Computed properties of SnSiO4 (R3m)

SnSiO4 was modelled from SiO2 (Fd-3m) by replacing 50% of the Si by Sn in an ordered pattern, then rearranging the Sn and Si atoms into a pattern of space group R3m.

HSE06: hybrid DFT (VASP), gave the structure
r2SCAN: meta-GGA DFT (VASP), relaxed for itself

Computing times, on virtual CPUs of a shared Intel Xeon server
Method | k-points | One run
HSE06 (VASP) | 2×2×2 | 9.9 min on 16 CPUs
r2SCAN (VASP) | 3×3×3 | 5.6 min on 2 CPUs
mBJ (VASP) | 3×3×3 | 14 min on 1 CPU
OFR2 (VASP) | 3×3×3 | 4.6 min on 8 CPUs
HSE12s (VASP) | 2×2×2 | 3.2 min on 16 CPUs
One run is the wall time to compute the 24-atom cell from scratch, at fixed geometry with those k-points, plus any analysis of its bands, orbitals and charges, which differs between methods. Semilocal runs correct the energies, forces and stresses of HSE06 (VASP) for a coarse k-mesh, and a single run's time leaves them out.

An atom moved by 1.0 Å as the cell relaxed, so its bonds may not be those that it was built with. A machine-learned potential finds that this structure, once disturbed, distorts and gains at least 40 meV per atom. The HSE06 k-mesh is coarse, which can put its gap about 0.05 eV off.

data_SnSiO4
_symmetry_space_group_name_H-M 'R3m'
_symmetry_Int_Tables_number 160
_cell_length_a 10.953
_cell_length_b 10.953
_cell_length_c 13.348
_cell_angle_alpha 90
_cell_angle_beta 90
_cell_angle_gamma 120
loop_
_atom_site_label
_atom_site_fract_x
_atom_site_fract_y
_atom_site_fract_z
O1 0.1916 0.0958 0.5131
O2 0.504 0.252 0.1857
O3 0.2872 0.0278 0.0954
O4 0 0 0.6943
O5 0.2558 0.1279 0.2706
Sn1 0.171 0.3421 0.0734
Si1 0 0 0.8126
Sn2 0 0 0.553
Si2 0.3345 0.1673 0.1621

Property | Method and value
Band gap (eV) | HSE06 gives 4.65, r2SCAN gives 3.26
Formation energy (eV/atom) | HSE06 gives −2.117, r2SCAN gives −2.184
Volume per atom (Å³) | HSE06 gives 19.26, r2SCAN gives 18.41
Harmonic-mean electron mass (m_e) | r2SCAN gives 0.587

In HSE06 the gap is indirect; the valence edge is mainly O p; the conduction edge is mainly Sn s, O s and O p. mBJ in the program VASP disagrees on the harmonic-mean electron mass, giving 0.807 m_e. The force field rigid-ion Morse has no result, as it relaxes the crystal to another structure.

At 0 K, the machine-learned potential MACE-MPA-0 finds it unstable, with imaginary vibration at the zone centre (down to 95i cm⁻¹). In HSE06 another ordering, of space group F-43m, lies 2 meV/atom lower.